Computed properties of BaCd2AgGe (I4mm)

This crystal was derived from BaMg2AgGe (I4mm) by replacing Mg by Cd.

Structure relaxed by r2SCAN in our DFT code. Relaxed separately: PBEsol (our DFT code).

Computing times, on virtual CPUs of a shared AMD EPYC server
Method | k-points | One run
r2SCAN (our DFT code) | 9×9×9 | 95 s on 1 CPU
PBEsol (our DFT code) | 9×9×9 | 48 s on 1 CPU
MS2 (VASP) | 9×9×9 | not given
HSE06 (our DFT code) | 7×7×7 | 72 s on 6 CPUs
One run is the wall time to compute the 5-atom cell from scratch, at fixed geometry with those k-points, plus any analysis of its bands, orbitals and charges, which differs between methods.

The plasma energy is the unscreened one, from the bands' slopes on the Fermi surface, which was sampled on a fine grid of its own, and not on the k-mesh. It is not the plasmon's energy, which is shifted by transitions between bands. Among metals that have been measured, Drude fits to optical data mostly come within 10% of such values for simple and noble metals. They are up to about 40% lower for transition metals and their compounds, and lower still for strongly correlated ones. The mean over directions is a root mean square. The resistivity is only the part that phonons cause in a perfect, ordered crystal, by the Boltzmann equation with harmonic phonons and no thermal expansion. In tests, half of 74 compounds measured 1.1 to 2 times r2SCAN's value, or 1.2 to 2.1 times PBEsol's, in part from their defects. A quarter measured more, carbides often several times as much, and a few about a third less than was computed. The mean over directions is the inverse of the mean conductivity, and is near a polycrystal's value.

The crystal is tetragonal (I4mm). Its primitive cell in JSON:
{"lattice_angstrom": [[0.0, -4.6275, 0.0], [-4.6275, 0.0, 0.0], [2.3138, -2.3138, -5.9303]], "species": ["Cd", "Cd", "Ge", "Ag", "Ba"], "fractional": [[0.7408, 0.7592, 0.5184], [0.2408, 0.2592, 0.5184], [0.6057, 0.3943, 0.7886], [0.3819, 0.6181, 0.2362], [0.9978, 0.0022, 0.0043]]}

Property | Method and value
Formation energy (eV/atom) | r2SCAN gives −0.375, PBEsol gives −0.351
Volume per atom (Å³) | r2SCAN gives 25.40, PBEsol gives 24.43
Resistivity from phonons at 300 K (mean over directions), in μΩ cm | r2SCAN gives 20.8, PBEsol gives 17.8
Drude plasma energy (mean over directions), in eV | r2SCAN gives 4.55, PBEsol gives 4.60

It has no band gap in r2SCAN. It has none in HSE06 either.

At 0 K, r2SCAN finds no imaginary vibration in a supercell of 135 atoms.